Relaxed structures: BaMg2

Films of BaMg2 with (10-10) faces were cut to different thicknesses. Each has the bulk's composition, and bare surfaces. The in-plane lattice was held at the bulk's, and all atoms relaxed.

The (10-10) surface of BaMg2 (P63/mmc), 5.7 Å film, relaxed in r2SCAN (VASP):
12
Lattice="6.6582 0 0 0 10.5594 0 0 0 16.7801" pbc="T T F"
Ba 0 0.389 6.341
Ba 0 4.89 6.341
Mg 3.329 2.64 6.447
Mg 1.629 7.92 7.88
Mg 5.029 7.92 7.88
Mg 3.329 0 8.39
Mg 3.329 5.28 8.39
Mg 1.629 2.64 8.9
Mg 5.029 2.64 8.9
Mg 3.329 7.92 10.333
Ba 0 5.669 10.439
Ba 0 10.17 10.439

The (10-10) surface of BaMg2 (P63/mmc), 5.7 Å film, relaxed in PBEsol (VASP):
12
Lattice="6.5471 0 0 0 10.4621 0 0 0 16.7801" pbc="T T F"
Ba 0 0.417 6.397
Mg 3.274 2.616 6.436
Ba 0 4.814 6.397
Mg 1.594 7.847 7.853
Mg 4.953 7.847 7.853
Mg 3.274 0 8.39
Mg 3.274 5.231 8.39
Mg 1.594 2.616 8.927
Mg 4.953 2.616 8.927
Mg 3.274 7.847 10.344
Ba 0 5.648 10.384
Ba 0 10.045 10.384

The (10-10) surface of BaMg2 (P63/mmc), 11.3 Å film, relaxed in r2SCAN (VASP):
24
Lattice="6.6582 0 0 0 10.5594 0 0 0 22.4503" pbc="T T F"
Ba 0 0.468 6.375
Ba 0 4.812 6.375
Mg 3.329 2.64 6.653
Mg 1.746 7.92 7.653
Mg 4.912 7.92 7.653
Mg 3.329 5.297 8.349
Mg 3.329 10.542 8.349
Mg 1.636 2.64 9.195
Mg 5.023 2.64 9.195
Ba 0 5.877 10.336
Mg 3.329 7.92 10.348
Ba 0 9.962 10.336
Ba 3.329 0.598 12.114
Mg 0 2.64 12.102
Ba 3.329 4.682 12.114
Mg 1.694 7.92 13.255
Mg 4.965 7.92 13.255
Mg 0 0.017 14.102
Mg 0 5.262 14.102
Mg 1.583 2.64 14.797
Mg 5.075 2.64 14.797
Mg 0 7.92 15.797
Ba 3.329 5.747 16.076
Ba 3.329 10.092 16.076

The (10-10) surface of BaMg2 (P63/mmc), 11.3 Å film, relaxed in PBEsol (VASP):
24
Lattice="6.5471 0 0 0 10.4621 0 0 0 22.4503" pbc="T T F"
Ba 0 0.494 6.479
Ba 0 4.737 6.479
Mg 3.274 2.616 6.686
Mg 1.674 7.847 7.671
Mg 4.874 7.847 7.671
Mg 3.274 5.251 8.404
Mg 3.274 10.442 8.404
Mg 1.606 2.616 9.253
Mg 4.941 2.616 9.253
Ba 0 5.825 10.349
Ba 0 9.868 10.349
Mg 3.274 7.847 10.358
Ba 3.274 0.594 12.102
Mg 0 2.616 12.093
Ba 3.274 4.637 12.102
Mg 1.667 7.847 13.198
Mg 4.88 7.847 13.198
Mg 0 0.02 14.046
Mg 0 5.211 14.046
Mg 1.6 2.616 14.779
Mg 4.947 2.616 14.779
Mg 0 7.847 15.764
Ba 3.274 5.725 15.971
Ba 3.274 9.968 15.971

The (10-10) surface of BaMg2 (P63/mmc), 17.0 Å film, relaxed in r2SCAN (VASP):
36
Lattice="6.6582 0 0 0 10.5594 0 0 0 28.1205" pbc="T T F"
Ba 0 0.475 6.33
Ba 0 4.805 6.33
Mg 3.329 2.64 6.609
Mg 1.741 7.92 7.601
Mg 4.917 7.92 7.601
Mg 3.329 5.292 8.314
Mg 3.329 10.547 8.314
Mg 1.638 2.64 9.159
Mg 5.021 2.64 9.159
Ba 0 5.858 10.241
Ba 0 9.982 10.241
Mg 3.329 7.92 10.286
Ba 3.329 0.598 12.087
Ba 3.329 4.682 12.087
Mg 0 2.64 12.189
Mg 1.595 7.92 13.165
Mg 5.063 7.92 13.165
Mg 0 0 14.06
Mg 0 5.28 14.06
Mg 1.595 2.64 14.955
Mg 5.063 2.64 14.955
Mg 0 7.92 15.931
Ba 3.329 5.877 16.033
Ba 3.329 9.962 16.033
Mg 3.329 2.64 17.835
Ba 0 0.578 17.88
Ba 0 4.702 17.88
Mg 1.638 7.92 18.961
Mg 5.021 7.92 18.961
Mg 3.329 0.013 19.806
Mg 3.329 5.267 19.806
Mg 1.741 2.64 20.519
Mg 4.917 2.64 20.519
Mg 3.329 7.92 21.511
Ba 0 5.754 21.79
Ba 0 10.085 21.79

The (10-10) surface of BaMg2 (P63/mmc), 17.0 Å film, relaxed in PBEsol (VASP):
36
Lattice="6.5471 0 0 0 10.4621 0 0 0 28.1205" pbc="T T F"
Ba 0 0.495 6.476
Ba 0 4.736 6.476
Mg 3.274 2.616 6.686
Mg 1.673 7.847 7.669
Mg 4.874 7.847 7.669
Mg 3.274 5.246 8.415
Mg 3.274 10.447 8.415
Mg 1.609 2.616 9.265
Mg 4.939 2.616 9.265
Ba 0 5.811 10.309
Mg 3.274 7.847 10.35
Ba 0 9.882 10.309
Ba 3.274 0.598 12.117
Ba 3.274 4.633 12.117
Mg 0 2.616 12.195
Mg 1.596 7.847 13.168
Mg 4.951 7.847 13.168
Mg 0 0 14.06
Mg 0 5.231 14.06
Mg 1.596 2.616 14.952
Mg 4.951 2.616 14.952
Mg 0 7.847 15.926
Ba 3.274 5.829 16.003
Ba 3.274 9.864 16.003
Ba 0 0.58 17.811
Mg 3.274 2.616 17.771
Ba 0 4.651 17.811
Mg 1.609 7.847 18.855
Mg 4.939 7.847 18.855
Mg 3.274 0.015 19.705
Mg 3.274 5.216 19.705
Mg 1.673 2.616 20.452
Mg 4.874 2.616 20.452
Mg 3.274 7.847 21.434
Ba 0 5.726 21.645
Ba 0 9.967 21.645
